Computed properties of MgZn2Se3 (Cmc21)

This crystal was built from MgZn2S3 (Cmc21) by replacing S by Se.

Our DFT code relaxed the cell in r2SCAN, with our DFT code's soft PAW datasets, plane waves to 500 eV, Gaussian smearing of 0.02 eV. That geometry also served for the hybrid HSE06 (our DFT code). A copy was also relaxed with PBEsol (our DFT code) and the machine-learned potential SevenNet-l3i5.

Computing times, on virtual CPUs of a shared AMD EPYC server
Method | k-points | One run
r2SCAN (our DFT code) | 5×5×4 | 1.9 min on 1 CPU
PBEsol (our DFT code) | 5×5×4 | 85 s on 1 CPU
r2SCAN+D3(BJ) (our DFT code) | 5×5×4 | 54 s on 1 CPU
r2SCAN-L (VASP) | 5×5×4 | not given
HSE06 (our DFT code) | 3×3×3 | 55 s on 2 CPUs
DSH (VASP) | 3×3×3 | not given
HSE06+BSE (VASP) | 5×5×5 | not given
SevenNet-l3i5 | n/a | under 1 s on 1 CPU
One run is the wall time to compute the 12-atom cell from scratch, at fixed geometry with those k-points, plus any analysis of its bands, orbitals and charges, which differs between methods. One run of DSH (VASP) leaves out the run for its permittivity. The time of a method with +BSE in its name includes its semilocal bands and screening, but not the run whose gap it borrows.

data_MgZn2Se3
_symmetry_space_group_name_H-M 'Cmc21'
_symmetry_Int_Tables_number 36
_cell_length_a 12.227
_cell_length_b 7.058
_cell_length_c 6.652
_cell_angle_alpha 90
_cell_angle_beta 90
_cell_angle_gamma 90
loop_
_atom_site_label
_atom_site_fract_x
_atom_site_fract_y
_atom_site_fract_z
Mg1 0 0.17 0.4996
Se1 0 0.1783 0.1132
Se2 0.3274 0.1609 0.1287
Zn1 0.3314 0.1648 0.4988

Mg has 4 Se at 2.57 Å; Zn has 4 Se at 2.46 Å.

Property | r2SCAN | HSE06 | PBEsol | SevenNet-l3i5
Band gap (eV) | 2.42 | 2.87 | 1.73 | n/a
Formation energy (eV/atom) | −1.044 | n/a | −0.842 | −0.882
Volume per atom (Å³) | 23.92 | n/a | 23.60 | 24.83
Mean static permittivity | 8.4 | n/a | 9.0 | n/a
Bulk modulus (GPa) | n/a | n/a | 58 | 52
Harmonic-mean electron mass (m_e) | 0.163 | n/a | 0.130 | n/a
Harmonic-mean hole mass (m_e) | 0.41 | n/a | 0.34 | n/a
Mean electronic permittivity | 5.49 | n/a | 6.27 | n/a
Shear modulus (GPa) | n/a | n/a | 22 | 18

In r2SCAN the gap is direct; the valence edge is mainly Se p; the conduction edge is mainly Zn s and Se s. Excitons were added by the Bethe-Salpeter equation (HSE06+BSE, in VASP), on r2SCAN bands moved rigidly to the gap of HSE06. The equation's k-mesh and limited bands can put its refractive index 5% off, or 10% near the absorption edge. HSE06's gap is often 1 to 3 eV too narrow in a wide-gap crystal, and about 1 eV in a thin film, which puts the excitons too low by as much, and an index up to 15% too high. In HSE06+BSE, the mean refractive index at 589 nm is 2.71.

At 0 K, r2SCAN finds no imaginary vibration at the zone centre.